Relaxed structures: YbCu4Cd

One point defect at a time was put into YbCu4Cd: Yb-on-Cd antisite; H interstitial. The perfect cell has 24 atoms. Its lattice was held, and the atoms relaxed.

YbCu4Cd (F-43m), relaxed in PBEsol:
{"group": "F-43m", "cell": {"a": 7.08}, "sites": [["Cd", "4c", 0.25, 0.25, 0.25], ["Cu", "16e", 0.1243, 0.1243, 0.6243], ["Yb", "4a", 0, 0, 0]]}

A neutral Yb-on-Cd antisite in YbCu4Cd (F-43m), 24-atom cell, relaxed in r2SCAN:
{"group": "P-43m", "cell": {"a": 7.131}, "sites": [["Cd", "3c", 0, 0.5, 0.5], ["Cu", "4e", 0.3737, 0.3737, 0.3737], ["Cu", "12i", 0.1257, 0.1257, 0.3749], ["Yb", "1a", 0, 0, 0], ["Yb", "4e", 0.2562, 0.2562, 0.7438]]}

A neutral Yb-on-Cd antisite in YbCu4Cd (F-43m), 24-atom cell, relaxed in PBEsol:
{"group": "P-43m", "cell": {"a": 7.08}, "sites": [["Cd", "3c", 0, 0.5, 0.5], ["Cu", "4e", 0.3739, 0.3739, 0.3739], ["Cu", "12i", 0.1258, 0.1258, 0.3751], ["Yb", "1a", 0, 0, 0], ["Yb", "4e", 0.2557, 0.2557, 0.7443]]}

A neutral H interstitial in YbCu4Cd (F-43m), 24-atom cell, relaxed in r2SCAN:
25
Lattice="0 0 -7.1309 0 7.1309 0 7.1309 0 0" pbc="T T T"
Cu 2.709 0.918 -6.249
Cu 0.899 2.689 -6.249
Cu 6.255 4.464 -6.249
Cu 4.483 6.274 -6.249
Cd 5.369 1.804 -5.551
Cd 1.804 5.369 -5.321
Cu 0.939 0.88 -4.46
Cu 2.668 2.727 -4.46
Cu 4.446 4.505 -4.46
Cu 6.292 6.233 -4.46
Yb 3.635 0.069 -3.577
Yb 7.103 3.538 -3.577
H 5.369 1.804 -3.547
Cu 2.679 4.493 -2.695
Cu 0.928 6.245 -2.695
Cu 6.332 0.84 -2.611
Cu 4.405 2.767 -2.611
Cd 1.804 1.803 -1.784
Cd 5.369 5.369 -1.784
Cu 4.462 0.897 -0.88
Cu 6.276 2.71 -0.88
Cu 0.903 4.468 -0.895
Cu 2.704 6.27 -0.895
Yb 3.549 3.624 -0.007
Yb 0.058 7.114 -0.007

A neutral H interstitial in YbCu4Cd (F-43m), 24-atom cell, relaxed in PBEsol:
25
Lattice="0 0 -7.0804 0 7.0804 0 7.0804 0 0" pbc="T T T"
Cu 2.688 0.911 -6.204
Cu 0.894 2.671 -6.204
Cu 6.211 4.434 -6.204
Cu 4.451 6.228 -6.204
Cd 5.331 1.791 -5.513
Cd 1.791 5.331 -5.284
Cu 0.928 0.878 -4.427
Cu 2.653 2.704 -4.427
Cu 4.418 4.469 -4.427
Cu 6.244 6.193 -4.427
Yb 3.607 0.067 -3.553
Yb 7.055 3.515 -3.553
H 5.331 1.79 -3.536
Cu 2.659 4.462 -2.675
Cu 0.922 6.2 -2.675
Cu 6.287 0.835 -2.586
Cu 4.375 2.747 -2.586
Cd 1.791 1.791 -1.77
Cd 5.331 5.331 -1.77
Cu 4.432 0.892 -0.877
Cu 6.23 2.69 -0.877
Cu 0.897 4.438 -0.888
Cu 2.684 6.224 -0.888
Yb 3.524 3.597 -0.005
Yb 0.057 7.065 -0.005
